Trigonal Na11Li3Mn2O9 from first principles

The starting structure is that of Na14Mn2O9 (P3), with the Na on one of its sites replaced by Li.

VASP relaxed the atoms and the lattice in PBE+U, with PBE PAW potentials (Li_sv, O, Na_pv, Mn_pv), a 520 eV cutoff, Gaussian smearing of 0.05 eV, U = 3.9 eV on Mn d and 4×4×3 k-points along the computed cell's own vectors. r2SCAN was run once at that geometry, with no U, from the same starting spins. The spins are collinear and spin–orbit coupling is left out, so no moment has an orbital part. An atom's moment is the part within a sphere round it, so the atoms' moments needn't add up to the cell's. In a test, such moments on V to Ni lay typically 0.2 to 0.4 μB from measured ordered moments. In a test, a search of spin orders like the one below ended with antiparallel spins for three in four known antiferromagnets, and with parallel ones for seven in eight ferromagnets.

Computing times, on virtual CPUs of a shared Intel Xeon server
Method | k-points | Work | Runs | Total CPU time
PBE+U (VASP) | 4×4×3 | 1 cell of 25 atoms, relaxed | 3 | 53 min
r2SCAN (VASP) | 4×4×3 | 1 cell of 25 atoms, fixed geometry | 1 | 42 min
A total includes any relaxation, mostly from another method's geometry, and further runs for band edges, spin states, other properties or references, whose cells and meshes can differ.

The PBE+U formation energy is against the pure elements, each relaxed by the same method but with no U on Mn. It includes the fitted corrections of Wang et al. (2021) that the Materials Project uses: −0.687 eV for each O and −1.668 eV for each Mn. In a test on known compounds, such values lay typically 0.05 eV per atom from measured enthalpies, and over 0.18 in one case of ten. It doesn't show whether the crystal is stable against other compounds.

The crystal is trigonal, P3 (No. 143), with a = 6.693 Å, c = 8.957 Å. These and the sites are of the conventional cell, and the computed one has 25 atoms.

Element | Site | Position | Spin moment in PBE+U (μB) | Spin moment in r2SCAN (μB)
Li | 3d | 0.0591, 0.6644, 0.8935 | 0.00 | 0.00
O | 1b | 1/3, 2/3, 0.9989 | 0.02 | 0.04
O | 1c | 2/3, 1/3, 0.9740 | 0.05 | 0.09
O | 1a | 0, 0, 0.0036 | 0.00 | 0.00
O | 3d | 0.3568, 0.3154, 0.6818 | 0.04 | 0.06
O | 3d | 0.0570, 0.3611, 0.3374 | 0.04 | 0.06
Na | 1a | 0, 0, 0.2571 | 0.00 | 0.00
Na | 1a | 0, 0, 0.7614 | 0.00 | 0.00
Na | 3d | 0.0691, 0.3785, 0.6022 | 0.00 | 0.00
Na | 3d | 0.3797, 0.3127, 0.4088 | 0.00 | 0.00
Na | 3d | 0.3494, 0.0445, 0.0784 | 0.00 | 0.00
Mn | 1b | 1/3, 2/3, 0.2487 | 4.53 | 4.41
Mn | 1c | 2/3, 1/3, 0.7501 | 4.48 | 4.34

Property | Method and value
Net spin moment of the 25-atom cell | PBE+U gives 10.00 μB, r2SCAN gives 9.99 μB
Formation energy | PBE+U gives −1.623 eV/atom
Volume | PBE+U gives 13.90 Å³ per atom

In PBE+U the state given has parallel spins, and a gap at the computed k-points. Its spins started with sizes of 5 μB on Mn. The crystal was first relaxed from a start with parallel spins, and one other pattern of signs was then tried at that geometry. The first state is the one given. The other had antiparallel spins that cancel, and lay within 1 meV per atom of Mn of it, above or below. So small a difference leaves the true order open. The relaxation kept the symmetry of the atoms and their starting spins. Any distortions of under 0.02 Å were then averaged out.